Monoclinic Na3LuV2O8 from first principles

The starting structure is that of Na3ErV2O8 (P21/c), with Er replaced by Lu. With the Lu_3 pseudopotential, Lu's bonds to O and F come out up to about 1% shorter than in all-electron runs with the same functional, and volumes up to 4% smaller.

VASP relaxed the atoms and the lattice in PBE+U, with PBE PAW potentials (O, Na_pv, V_pv, Lu_3), a 520 eV cutoff, Gaussian smearing of 0.05 eV, U = 3.25 eV on V d and 5×3×3 k-points along the computed cell's own vectors. r2SCAN was run once at that geometry, with no U, from the same starting spins. The spins are collinear and spin–orbit coupling is left out, so no moment has an orbital part. An atom's moment is the part within a sphere round it, so the atoms' moments needn't add up to the cell's.

Computing times, on virtual CPUs of a shared Intel Xeon server
Method | k-points | Work | Runs | Total CPU time
PBE+U (VASP) | 5×3×3 | 1 cell of 28 atoms, relaxed | 4 | 4 h
r2SCAN (VASP) | 5×3×3 | 1 cell of 28 atoms, fixed geometry | 1 | 1.7 h
A total includes any relaxation, mostly from another method's geometry, and further runs for band edges, spin states, other properties or references, whose cells and meshes can differ.

The PBE+U formation energy is against the pure elements, each relaxed by the same method but with no U on V. It includes the fitted corrections of Wang et al. (2021) that the Materials Project uses: −0.687 eV for each O and −1.700 eV for each V. In a test on known compounds, such values lay typically 0.05 eV per atom from measured enthalpies, and over 0.18 in one case of ten. It doesn't show whether the crystal is stable against other compounds.

Property | Method and value
Net spin moment of the 28-atom cell | PBE+U gives 0.00 μB, r2SCAN gives 0.00 μB
Formation energy | PBE+U gives −2.710 eV/atom
Volume | PBE+U gives 14.05 Å³ per atom

In PBE+U the state given has no atom with a moment of 0.1 μB or more, and a gap at the computed k-points. Its spins started with sizes of 3 μB on V. The crystal was first relaxed from a start with parallel spins, and two other patterns of signs were then tried at that geometry. Both ended with much the same moments as the first. An order that wasn't tried may lie lower. The relaxation kept the symmetry of the atoms and their starting spins. Any distortions of under 0.02 Å were then averaged out.

The crystal is monoclinic, P21/c (No. 14), with a = 5.566 Å, b = 9.747 Å, c = 8.875 Å, β = 125.2°. These and the sites are of the conventional cell, and the computed one has 28 atoms.

Element | Site | Position | Spin moment in PBE+U (μB) | Spin moment in r2SCAN (μB)
O | 4e | 0.8536, 0.1321, 0.0340 | 0.00 | 0.00
O | 4e | 0.2692, 0.0977, 0.4096 | 0.00 | 0.00
O | 4e | 0.4767, 0.1346, 0.1909 | 0.00 | 0.00
O | 4e | 0.2012, 0.3609, 0.2621 | 0.00 | 0.00
Na | 4e | 0.6971, 0.3570, 0.2085 | 0.00 | 0.00
Na | 2c | 0, 0, 1/2 | 0.00 | 0.00
V | 4e | 0.2030, 0.1826, 0.2229 | 0.00 | 0.00
Lu | 2b | 1/2, 0, 0 | 0.00 | 0.00